Relaxed structures: Ba3NSb

Films of Ba3NSb with (11-20) faces were cut to different thicknesses. Each has the bulk's composition, and bare surfaces. Indices refer to the conventional cell of the ordered crystal (P63/mmc). The in-plane lattice was held at the bulk's, and all atoms relaxed.

Ba3NSb (P63/mmc), relaxed in PBE:
{"group": "P6_3/mmc", "cell": {"a": 7.624, "c": 6.698}, "sites": [["Ba", "6h", 0.1589, 0.3178, 0.25], ["N", "2a", 0, 0, 0], ["Sb", "2d", "1/3", "2/3", 0.75]]}

The (11-20) surface of Ba3NSb (P63/mmc), 7.6 Å film, relaxed in PBE:
20
Lattice="6.698 0 0 0 13.2049 0 0 0 20.4457" pbc="T T F"
Ba 1.675 5.415 6.869
Ba 5.024 7.79 6.869
N 0 6.602 8.344
N 3.349 6.602 8.344
Ba 5.024 4.415 8.481
Ba 1.675 8.79 8.481
Sb 1.675 2.467 8.6
Sb 5.024 10.738 8.6
Ba 5.024 0.941 9.924
Ba 1.675 12.264 9.924
Ba 1.675 5.661 10.522
Ba 5.024 7.544 10.522
Sb 5.024 4.136 11.845
Sb 1.675 9.069 11.845
Ba 1.675 2.187 11.965
Ba 5.024 11.017 11.965
N 0 0 12.102
N 3.349 0 12.102
Ba 5.024 1.187 13.577
Ba 1.675 12.018 13.577

The (11-20) surface of Ba3NSb (P63/mmc), 11.4 Å film, relaxed in PBE:
30
Lattice="6.698 0 0 0 13.2049 0 0 0 24.2576" pbc="T T F"
Ba 1.675 5.416 6.685
Ba 5.024 7.789 6.685
N 0 6.602 8.187
N 3.349 6.602 8.187
Ba 5.024 4.361 8.513
Ba 1.675 8.844 8.513
Sb 1.675 2.54 8.605
Sb 5.024 10.665 8.605
Ba 5.024 0.943 10.244
Ba 1.675 5.61 10.21
Ba 5.024 7.595 10.21
Ba 1.675 12.262 10.244
N 0 0 12.129
N 3.349 0 12.129
Ba 1.675 2.123 12.129
Sb 5.024 4.446 12.129
Sb 1.675 8.759 12.129
Ba 5.024 11.082 12.129
Ba 5.024 0.943 14.014
Ba 1.675 5.61 14.047
Ba 5.024 7.595 14.047
Ba 1.675 12.262 14.014
Sb 1.675 2.54 15.653
Ba 5.024 4.361 15.744
Ba 1.675 8.844 15.744
Sb 5.024 10.665 15.653
N 0 6.602 16.071
N 3.349 6.602 16.071
Ba 1.675 5.416 17.572
Ba 5.024 7.789 17.572

The (11-20) surface of Ba3NSb (P63/mmc), 15.2 Å film, relaxed in PBE:
40
Lattice="6.698 0 0 0 13.2049 0 0 0 28.0694" pbc="T T F"
Ba 1.675 5.427 6.782
Ba 5.024 7.778 6.782
N 0 6.602 8.287
N 3.349 6.602 8.287
Sb 1.675 2.533 8.612
Ba 5.024 4.41 8.6
Ba 1.675 8.795 8.6
Sb 5.024 10.672 8.612
Ba 5.024 0.886 9.998
Ba 1.675 12.319 9.998
Ba 1.675 5.594 10.365
Ba 5.024 7.611 10.365
N 0 0 11.958
N 3.349 0 11.958
Ba 1.675 2.102 12.096
Ba 5.024 11.103 12.096
Sb 5.024 4.456 12.165
Sb 1.675 8.749 12.165
Ba 5.024 1.095 13.699
Ba 1.675 12.11 13.699
Ba 1.675 5.508 14.371
Ba 5.024 7.697 14.371
Sb 1.675 2.147 15.904
Sb 5.024 11.058 15.904
Ba 5.024 4.5 15.973
Ba 1.675 8.704 15.973
N 0 6.602 16.112
N 3.349 6.602 16.112
Ba 5.024 1.008 17.705
Ba 1.675 12.197 17.705
Ba 1.675 5.717 18.071
Ba 5.024 7.488 18.071
Ba 1.675 2.193 19.469
Sb 5.024 4.07 19.457
Sb 1.675 9.135 19.457
Ba 5.024 11.012 19.469
N 0 0 19.783
N 3.349 0 19.783
Ba 5.024 1.176 21.287
Ba 1.675 12.029 21.287
